WCrSe6 (P4/mmm)

WCrSe6 was built from WMoO6 (P4/mmm; itself made from WO3 by substitution) by replacing Mo by Cr, then replacing O by Se.

The geometry is from PBEsol (VASP, 520 eV cutoff) under symmetry constraints. Single-point runs followed with SCAN (VASP).

Computing times, on virtual CPUs of a shared server
Method | k-points | One run
PBEsol (VASP) | 8×8×4 | 4.1 min on 8 CPUs
SCAN (VASP) | 8×8×4 | 26 min on 4 CPUs
One run is the wall time to compute the 8-atom cell from scratch, at fixed geometry with those k-points, plus any analysis of its bands, orbitals and charges, which differs between methods.

A machine-learned potential finds that this structure, once disturbed, distorts and gains at least 401 meV per atom. The density of states is a broadened average over interpolated bands, and can be 20% or more from the value at the Fermi level itself. The spins were started parallel, and another order may lie lower.

Property | Method and value
Formation energy (eV/atom) | PBEsol gives 0.269
Spin moment per atom (μB) | PBEsol gives 0.22, SCAN gives 0.27
Volume per atom (Å³) | PBEsol gives 28.00
Density of states at E_F (states/eV per atom) | PBEsol gives 0.99, SCAN gives 0.58

It has no band gap in PBEsol, and the states at the Fermi level are mainly Se p and Cr d. With 10×10×5 k-points in place of 8×8×4, PBEsol gives a spin moment per atom of 0.27 μB.

In PBEsol it is unstable against its elements.

data_WCrSe6
_symmetry_space_group_name_H-M 'P4/mmm'
_symmetry_Int_Tables_number 123
_cell_length_a 4.831
_cell_length_b 4.831
_cell_length_c 9.598
_cell_angle_alpha 90
_cell_angle_beta 90
_cell_angle_gamma 90
loop_
_atom_site_label
_atom_site_fract_x
_atom_site_fract_y
_atom_site_fract_z
Se1 0 0 0.2454
Se2 0 0.5 0
Se3 0 0.5 0.5
Cr1 0 0 0
W1 0 0 0.5